Relaxed structures from a DFT study of Sn on As's site in InAs (F-43m)

They can include metastable forms and reference structures, such as a clean host or a free molecule. Learned potentials proposed many of the starting structures, and made any amorphous part.

A periodic cell (As26In27Sn, charge +1), relaxed in HSE06:
54
Lattice="9.1235 0 -9.1235 0 9.1235 -9.1235 9.1235 9.1235 0" pbc="T T T"
Sn 10.65 10.617 -16.733
As 13.73 13.72 -16.691
As 16.719 16.69 -16.732
As 10.642 7.559 -13.678
As 7.639 10.632 -13.733
As 13.716 10.614 -13.666
As 16.72 13.675 -13.694
As 13.706 16.752 -13.676
As 10.692 13.723 -13.644
In 9.149 9.125 -12.177
In 12.187 12.138 -12.166
In 15.206 15.198 -12.176
As 10.594 4.61 -10.708
As 7.575 7.634 -10.678
As 13.697 7.579 -10.653
As 10.656 10.628 -10.651
As 16.71 10.62 -10.673
As 13.69 13.676 -10.659
As 10.648 16.683 -10.669
As 4.52 10.633 -10.619
As 7.611 13.645 -10.644
In 12.215 3.279 -9.201
In 9.103 6.141 -9.154
In 15.2 12.141 -9.155
In 6.076 9.129 -9.106
In 12.174 9.106 -9.139
In 9.139 12.14 -9.121
In 12.167 15.189 -9.134
As 7.556 4.603 -7.663
As 4.571 7.567 -7.614
As 10.646 7.597 -7.614
As 7.608 10.629 -7.601
As 13.682 10.632 -7.624
As 10.644 13.67 -7.614
In 6.063 6.091 -6.074
In 12.183 6.129 -6.074
In 9.121 9.104 -6.086
In 15.209 9.124 -6.118
In 6.089 12.137 -6.073
In 12.153 12.143 -6.105
In 9.124 15.187 -6.09
In 9.066 3.277 -6.031
In 3.098 9.069 -6.02
As 4.554 4.525 -4.581
As 7.6 7.578 -4.567
As 10.633 10.631 -4.577
In 6.082 3.054 -3.05
In 3.068 6.094 -3.065
In 9.105 12.142 -3.06
In 9.106 6.085 -3.032
In 6.093 9.116 -3.044
In 12.139 9.121 -3.05
In 9.076 9.064 -0.071
In 6.106 6.086 -0.021

A periodic cell (As26In27Sn, charge +1), relaxed in DD-RSH-CAM:
54
Lattice="9.1235 0 -9.1235 0 9.1235 -9.1235 9.1235 9.1235 0" pbc="T T T"
Sn 10.639 10.613 -16.734
As 13.715 13.702 -16.695
As 16.719 16.724 -16.731
As 10.64 7.598 -13.68
As 7.579 10.599 -13.662
As 10.677 13.702 -13.656
As 16.736 13.705 -13.691
As 13.689 16.723 -13.684
As 13.746 10.676 -13.626
In 15.206 15.205 -12.166
In 9.138 9.116 -12.138
In 12.172 12.164 -12.133
As 10.619 4.564 -10.666
As 4.585 10.599 -10.671
As 16.674 10.665 -10.699
As 10.64 16.721 -10.656
As 7.603 7.591 -10.644
As 13.679 7.588 -10.639
As 10.646 10.642 -10.635
As 7.608 13.68 -10.642
As 13.68 13.705 -10.636
In 9.132 6.095 -9.119
In 6.108 9.118 -9.11
In 12.165 9.121 -9.124
In 9.129 12.164 -9.119
In 15.179 12.157 -9.135
In 12.148 15.214 -9.119
As 7.585 4.562 -7.632
As 4.564 7.601 -7.61
As 10.645 7.605 -7.605
As 7.614 10.642 -7.603
As 13.675 10.642 -7.608
As 10.642 13.685 -7.606
In 0.007 6.09 -6.099
In 6.076 6.086 -6.077
In 12.163 6.103 -6.085
In 9.125 9.121 -6.085
In 15.185 9.117 -6.103
In 6.115 12.164 -6.076
In 12.155 12.161 -6.093
In 9.016 3.164 -5.944
In 3.171 9.103 -5.945
As 4.554 4.553 -4.574
As 7.61 7.587 -4.571
As 10.641 10.641 -4.575
In 12.145 9.115 -3.064
In 9.117 12.158 -3.07
In 6.083 3.07 -3.042
In 3.051 6.085 -3.049
In 9.121 6.087 -3.033
In 6.087 9.088 -3.04
In 3.178 3.166 -0.114
In 9.015 9.103 -0.118
In 6.095 6.089 -0.006

A periodic cell (As26In27Sn, charge -1), relaxed in DD-RSH-CAM:
54
Lattice="9.1235 0 -9.1235 0 9.1235 -9.1235 9.1235 9.1235 0" pbc="T T T"
In 15.214 15.217 -18.24
Sn 10.649 10.674 -16.724
As 13.709 13.709 -16.739
As 16.709 16.712 -16.727
In 9.118 6.093 -15.197
In 6.086 9.119 -15.199
In 15.192 12.166 -15.207
In 12.163 15.192 -15.212
As 10.647 7.588 -13.666
As 7.573 10.644 -13.656
As 13.699 10.632 -13.676
As 10.633 13.701 -13.673
As 16.726 13.674 -13.686
As 13.678 16.716 -13.689
In 12.162 6.092 -12.167
In 3.046 9.121 -12.158
In 9.122 9.123 -12.168
In 15.21 9.146 -12.164
In 12.165 12.165 -12.183
In 9.139 15.212 -12.165
In 15.206 15.201 -12.165
In 9.125 3.044 -12.148
As 10.655 4.586 -10.666
As 13.694 7.604 -10.651
As 4.59 10.647 -10.673
As 16.718 10.635 -10.654
As 10.642 16.711 -10.663
As 7.606 7.597 -10.642
As 10.643 10.646 -10.646
As 7.605 13.696 -10.648
As 13.683 13.674 -10.648
In 6.097 3.045 -9.126
In 3.05 6.094 -9.13
In 9.128 6.074 -9.122
In 6.079 9.124 -9.127
In 12.174 9.126 -9.128
In 9.124 12.175 -9.124
As 7.582 4.586 -7.596
As 4.584 7.586 -7.602
As 10.645 7.606 -7.605
As 7.604 10.645 -7.605
As 13.69 10.647 -7.601
As 10.646 13.695 -7.602
In 3.044 3.049 -6.081
In 6.084 6.092 -6.087
In 3.074 9.084 -6.053
In 9.122 9.124 -6.076
In 9.066 3.078 -6.036
As 4.564 4.571 -4.562
As 7.601 7.603 -4.554
As 10.647 10.646 -4.559
In 6.083 3.052 -3.04
In 3.094 3.086 -0.051
In 9.097 9.088 -0.026

A periodic cell (As26In27Sn, net moment 1 μB), relaxed in DD-RSH-CAM:
54
Lattice="9.1235 0 -9.1235 0 9.1235 -9.1235 9.1235 9.1235 0" pbc="T T T"
Sn 10.641 10.635 -16.734
As 13.711 13.713 -16.697
As 16.714 16.7 -16.732
In 9.124 6.084 -15.201
As 10.65 7.577 -13.667
As 7.625 10.65 -13.706
As 13.696 10.621 -13.675
As 10.677 13.714 -13.658
As 16.725 13.677 -13.684
As 13.7 16.752 -13.674
In 6.085 6.081 -12.163
In 9.137 9.128 -12.175
In 15.207 9.13 -12.167
In 12.18 12.147 -12.167
In 6.084 12.155 -12.164
In 9.127 15.202 -12.158
As 10.615 4.595 -10.675
As 7.59 7.632 -10.654
As 13.695 7.585 -10.651
As 16.717 10.619 -10.659
As 10.643 16.697 -10.661
As 10.647 10.639 -10.644
As 4.54 10.652 -10.624
As 7.6 13.669 -10.649
As 13.69 13.677 -10.644
In 12.194 3.193 -9.158
In 3.049 6.085 -9.123
In 9.113 6.115 -9.137
In 6.068 9.13 -9.108
In 12.174 9.116 -9.131
In 15.215 12.144 -9.135
In 9.129 12.164 -9.12
In 6.092 15.202 -9.122
As 7.579 4.59 -7.634
As 4.576 7.582 -7.594
As 10.646 7.605 -7.604
As 7.604 10.64 -7.601
As 13.688 10.638 -7.606
As 10.647 13.685 -7.602
In 6.098 0.003 -6.097
In 6.078 6.081 -6.084
In 12.179 6.114 -6.07
In 9.119 9.116 -6.076
In 6.079 12.148 -6.07
In 12.165 12.16 -6.084
In 9.094 3.19 -6.045
In 3.072 9.082 -6.041
As 4.57 4.546 -4.56
As 7.599 7.585 -4.557
As 10.644 10.637 -4.562
In 3.031 0.002 -3.029
In 3.046 6.081 -3.05
In 9.115 12.146 -3.036
In 9.087 9.07 -0.045

A periodic cell (As26In27Sn, charge +1), relaxed in DD-RSH-CAM:
54
Lattice="9.1235 0 -9.1235 0 9.1235 -9.1235 9.1235 9.1235 0" pbc="T T T"
Sn 10.65 10.624 -16.733
As 13.731 13.721 -16.69
As 16.718 16.69 -16.731
As 10.64 7.558 -13.677
As 7.64 10.635 -13.733
As 13.716 10.614 -13.665
As 16.72 13.674 -13.694
As 13.707 16.754 -13.675
As 10.693 13.724 -13.642
In 9.147 9.126 -12.178
In 12.187 12.137 -12.166
In 15.206 15.198 -12.176
As 10.591 4.612 -10.71
As 7.574 7.636 -10.679
As 13.698 7.578 -10.653
As 10.657 10.627 -10.65
As 16.71 10.62 -10.673
As 13.69 13.676 -10.66
As 10.649 16.682 -10.67
As 4.52 10.635 -10.619
As 7.61 13.643 -10.644
In 12.215 3.28 -9.202
In 9.102 6.142 -9.155
In 15.2 12.14 -9.154
In 6.075 9.131 -9.107
In 12.174 9.106 -9.139
In 9.139 12.14 -9.121
In 12.168 15.189 -9.134
As 7.555 4.605 -7.665
As 4.572 7.566 -7.616
As 10.646 7.596 -7.614
As 7.609 10.629 -7.601
As 13.682 10.631 -7.624
As 10.644 13.67 -7.614
In 6.062 6.09 -6.074
In 12.184 6.129 -6.073
In 9.121 9.104 -6.086
In 15.211 9.126 -6.117
In 6.089 12.136 -6.073
In 12.152 12.143 -6.104
In 9.124 15.187 -6.09
In 9.065 3.278 -6.031
In 3.098 9.068 -6.019
As 4.555 4.522 -4.58
As 7.6 7.576 -4.567
As 10.634 10.63 -4.577
In 6.082 3.049 -3.05
In 3.068 6.092 -3.066
In 9.105 12.141 -3.06
In 9.106 6.083 -3.031
In 6.094 9.115 -3.044
In 12.14 9.123 -3.048
In 9.076 9.063 -0.071
In 6.107 6.085 -0.021
